Relaxed structures: MgNiP

In MgNiP, one P atom in 8 was replaced by S, As or Se. All runs used one cell of 24 atoms, in which the atoms and the lattice relaxed.

S substituting for P in MgNiP (P63/mmc), 1 in 8, relaxed in r2SCAN:
{"group": "P-6m2", "cell": {"a": 7.46, "c": 7.385}, "sites": [["Mg", "2i", "2/3", "1/3", 0.2505], ["Mg", "6n", 0.1692, 0.3384, 0.2452], ["Ni", "1a", 0, 0, 0], ["Ni", "1d", "1/3", "2/3", 0.5], ["Ni", "3j", 0.501, 0.002, 0], ["Ni", "3k", 0.3356, 0.1678, 0.5], ["P", "1c", "1/3", "2/3", 0], ["P", "3j", 0.3318, 0.1659, 0], ["P", "3k", 0.5005, 0.001, 0.5], ["S", "1b", 0, 0, 0.5]]}

S substituting for P in MgNiP (P63/mmc), 1 in 8, relaxed in PBEsol:
{"group": "P-6m2", "cell": {"a": 7.451, "c": 7.331}, "sites": [["Mg", "2h", "1/3", "2/3", 0.2504], ["Mg", "6n", 0.3292, 0.1646, 0.2541], ["Ni", "1a", 0, 0, 0], ["Ni", "1f", "2/3", "1/3", 0.5], ["Ni", "3j", 0.0014, 0.5007, 0], ["Ni", "3k", 0.1675, 0.3351, 0.5], ["P", "1b", 0, 0, 0.5], ["P", "3j", 0.1673, 0.3345, 0], ["P", "3k", 0.5007, 0.0014, 0.5], ["S", "1e", "2/3", "1/3", 0]]}

As substituting for P in MgNiP (P63/mmc), 1 in 8, relaxed in r2SCAN:
{"group": "P-6m2", "cell": {"a": 7.505, "c": 7.393}, "sites": [["As", "1b", 0, 0, 0.5], ["Mg", "2i", "2/3", "1/3", 0.2476], ["Mg", "6n", 0.1692, 0.3385, 0.2471], ["Ni", "1a", 0, 0, 0], ["Ni", "1d", "1/3", "2/3", 0.5], ["Ni", "3j", 0.5002, 0.0005, 0], ["Ni", "3k", 0.346, 0.173, 0.5], ["P", "1c", "1/3", "2/3", 0], ["P", "3j", 0.3335, 0.1668, 0], ["P", "3k", 0.0035, 0.5018, 0.5]]}

As substituting for P in MgNiP (P63/mmc), 1 in 8, relaxed in PBEsol:
{"group": "P-6m2", "cell": {"a": 7.505, "c": 7.306}, "sites": [["As", "1e", "2/3", "1/3", 0], ["Mg", "2h", "1/3", "2/3", 0.252], ["Mg", "6n", 0.3281, 0.1641, 0.2528], ["Ni", "1a", 0, 0, 0], ["Ni", "1f", "2/3", "1/3", 0.5], ["Ni", "3j", 0.0124, 0.5062, 0], ["Ni", "3k", 0.1669, 0.3338, 0.5], ["P", "1b", 0, 0, 0.5], ["P", "3j", 0.165, 0.33, 0], ["P", "3k", 0.0002, 0.5001, 0.5]]}

Se substituting for P in MgNiP (P63/mmc), 1 in 8, relaxed in r2SCAN:
{"group": "P-6m2", "cell": {"a": 7.514, "c": 7.39}, "sites": [["Mg", "2i", "2/3", "1/3", 0.2518], ["Mg", "6n", 0.1716, 0.3432, 0.2571], ["Ni", "1b", 0, 0, 0.5], ["Ni", "1c", "1/3", "2/3", 0], ["Ni", "3j", 0.3481, 0.1741, 0], ["Ni", "3k", 0.5012, 0.0025, 0.5], ["P", "1d", "1/3", "2/3", 0.5], ["P", "3j", 0.0022, 0.5011, 0], ["P", "3k", 0.332, 0.166, 0.5], ["Se", "1a", 0, 0, 0]]}

Se substituting for P in MgNiP (P63/mmc), 1 in 8, relaxed in PBEsol:
{"group": "P-6m2", "cell": {"a": 7.506, "c": 7.332}, "sites": [["Mg", "2h", "1/3", "2/3", 0.2514], ["Mg", "6n", 0.3244, 0.1622, 0.2566], ["Ni", "1a", 0, 0, 0], ["Ni", "1f", "2/3", "1/3", 0.5], ["Ni", "3j", 0.0142, 0.5071, 0], ["Ni", "3k", 0.1678, 0.3355, 0.5], ["P", "1b", 0, 0, 0.5], ["P", "3j", 0.1656, 0.3311, 0], ["P", "3k", 0.5006, 0.0011, 0.5], ["Se", "1e", "2/3", "1/3", 0]]}
